Orthorhombic LaCr4Si2 from first principles

The starting structure is that of NdRe4Si2 (Pnnm), with Re replaced by Cr, and Nd replaced by La.

Method
VASP relaxed the atoms and the lattice in PBE, with PBE PAW potentials (Si, Cr_pv, La), a 520 eV cutoff, Gaussian smearing of 0.1 eV and 4×2×7 k-points along the computed cell's own vectors. The spins are collinear and spin–orbit coupling is left out, so no moment has an orbital part. An atom's moment is the part within a sphere round it, so the atoms' moments needn't add up to the cell's.

Computing times, on virtual CPUs of a shared Intel Xeon server
Method | k-points | Work | Runs | Total CPU time
PBE (VASP) | 4×2×7 | 1 cell of 28 atoms, relaxed | 3 | 9.6 h
A total includes any relaxation, mostly from another method's geometry, and further runs for band edges, spin states, other properties or references, whose cells and meshes can differ.

The PBE formation energy is against the pure elements, each relaxed by the same method, and has no fitted corrections. In a test on known compounds, such values lay typically 0.05 eV per atom from measured enthalpies, and over 0.18 in one case of ten. It doesn't show whether the crystal is stable against other compounds.

Structure
The crystal is orthorhombic (Pnnm). Its 28-atom cell in POSCAR format:
LaCr4Si2
1.0
6.8728 0 0
0 15.7066 0
0 0 4.0656
Si Cr La
8 16 4
Direct
0.8117 0.4673 0
0.1883 0.5327 0
0.3117 0.0327 0.5
0.6883 0.9673 0.5
0.3476 0.2765 0
0.6524 0.7235 0
0.8476 0.2235 0.5
0.1524 0.7765 0.5
0.1162 0.058 0
0.8838 0.942 0
0.6162 0.442 0.5
0.3838 0.558 0.5
0.7201 0.3122 0
0.2799 0.6878 0
0.2201 0.1878 0.5
0.7799 0.8122 0.5
0.4562 0.427 0
0.5438 0.573 0
0.9562 0.073 0.5
0.0438 0.927 0.5
0.0398 0.2003 0
0.9602 0.7997 0
0.5398 0.2997 0.5
0.4602 0.7003 0.5
0.5991 0.1154 0
0.4009 0.8846 0
0.0991 0.3846 0.5
0.9009 0.6154 0.5

Spin moments in μB, in the same order of atoms:
PBE: 0.00 0.00 0.00 0.00 0.00 0.00 0.00 0.00 0.00 0.00 0.00 0.00 0.00 0.00 0.00 0.00 0.00 0.00 0.00 0.00 0.00 0.00 0.00 0.00 0.00 0.00 0.00 0.00

Results
Property | Method and value
Net spin moment of the 28-atom cell | PBE gives 0.00 μB
Formation energy | PBE gives −0.238 eV/atom
Volume | PBE gives 15.67 Å³ per atom

In PBE the state given has no atom with a moment of 0.1 μB or more, and no gap or one of under 0.1 eV. Its spins started with sizes of 3 μB on Cr. The crystal was relaxed from a start with parallel spins. No antiparallel start was tried, and one might keep its moments. The relaxation kept the symmetry of the atoms and their starting spins. Any distortions of under 0.02 Å were then averaged out.